Relaxed structures: CdHg4Te5

Films of CdHg4Te5 were cut with (010) or (100) faces. Each has the bulk's composition, and bare surfaces. Indices refer to the conventional cell of the ordered crystal (Imm2). On the cubic axes of the simpler crystal in which Cd and Hg aren't told apart, (010) is of the type {110} and (100) is of the type {110}. The in-plane lattice was held at the bulk's, and all atoms relaxed.

The (010) surface of CdHg4Te5 (Imm2), 11.5 Å film, relaxed in r2SCAN:
10
Lattice="4.6518 0.0013 0 -0.0018 6.5627 0 0 0 22.1993" pbc="T T F"
Te 2.325 4.896 6.247
Hg -0.002 6.197 7.051
Hg 2.325 3.457 8.66
Te 0 1.776 8.818
Cd 0 0.086 11.1
Te 2.325 5 11.1
Te 0 1.776 13.381
Hg 2.325 3.457 13.539
Hg -0.002 6.197 15.149
Te 2.325 4.896 15.952

The (010) surface of CdHg4Te5 (Imm2), 11.5 Å film, relaxed in PBEsol:
10
Lattice="4.6061 0.0015 0 -0.0014 6.5009 0 0 0 22.1993" pbc="T T F"
Te 2.302 4.846 6.295
Hg -0.001 6.144 7.089
Hg 2.302 3.419 8.693
Te 0 1.765 8.846
Cd 0 0.083 11.1
Te 2.302 4.954 11.1
Te 0 1.765 13.353
Hg 2.302 3.419 13.507
Hg -0.001 6.144 15.11
Te 2.302 4.846 15.904

The (100) surface of CdHg4Te5 (Imm2), 9.2 Å film, relaxed in r2SCAN:
40
Lattice="23.2192 0 0 0 6.5627 0 0 0 19.9033" pbc="T T F"
Te 11.61 1.696 6.238
Te 2.329 1.75 6.21
Te 6.975 1.805 6.176
Te 16.245 1.805 6.176
Te 20.89 1.75 6.21
Cd 0 2.96 7.181
Hg 4.643 3 7.179
Hg 9.328 2.992 7.173
Hg 13.891 2.992 7.173
Hg 18.576 3 7.179
Hg 6.948 6.501 8.208
Hg 16.271 6.501 8.208
Hg 2.414 0.017 8.377
Hg 20.805 0.017 8.377
Cd 11.61 0.119 8.557
Te 0 5.106 8.944
Te 4.675 5.051 9.038
Te 9.279 5.084 8.99
Te 13.941 5.084 8.99
Te 18.544 5.051 9.038
Te 2.331 1.803 10.914
Te 6.935 1.769 10.866
Te 16.285 1.769 10.866
Te 20.888 1.803 10.914
Te 11.61 1.825 10.96
Cd 0 3.401 11.347
Hg 9.195 3.298 11.526
Hg 14.024 3.298 11.526
Hg 4.661 3.22 11.695
Hg 18.558 3.22 11.695
Cd 11.61 6.242 12.723
Hg 2.282 6.273 12.73
Hg 6.966 6.282 12.725
Hg 16.253 6.282 12.725
Hg 20.937 6.273 12.73
Te 0 4.977 13.666
Te 9.281 5.032 13.694
Te 13.938 5.032 13.694
Te 4.635 5.087 13.728
Te 18.584 5.087 13.728

The (100) surface of CdHg4Te5 (Imm2), 9.2 Å film, relaxed in PBEsol:
40
Lattice="22.991 0 0 0 6.5009 0 0 0 19.9033" pbc="T T F"
Te 6.893 1.718 6.236
Te 16.098 1.718 6.236
Te 2.302 1.688 6.257
Te 11.495 1.664 6.259
Te 20.689 1.688 6.257
Cd 0 2.922 7.182
Hg 9.21 2.938 7.156
Hg 13.781 2.938 7.156
Hg 4.595 2.957 7.173
Hg 18.396 2.957 7.173
Hg 6.889 0.055 8.443
Hg 16.102 0.055 8.443
Hg 2.334 0.093 8.519
Hg 20.657 0.093 8.519
Cd 11.495 0.132 8.578
Te 0 5.028 8.959
Te 4.606 5.005 9.009
Te 9.201 5.02 8.963
Te 13.79 5.02 8.963
Te 18.385 5.005 9.009
Te 2.295 1.77 10.941
Te 6.89 1.754 10.895
Te 11.495 1.778 10.945
Te 16.101 1.754 10.895
Te 20.696 1.77 10.941
Cd 0 3.382 11.326
Hg 9.161 3.343 11.384
Hg 13.83 3.343 11.384
Hg 4.607 3.306 11.46
Hg 18.384 3.306 11.46
Hg 2.285 6.189 12.747
Hg 6.901 6.207 12.731
Cd 11.495 6.172 12.721
Hg 16.09 6.207 12.731
Hg 20.706 6.189 12.747
Te 0 4.915 13.645
Te 9.193 4.939 13.646
Te 13.798 4.939 13.646
Te 4.603 4.968 13.668
Te 18.388 4.968 13.668
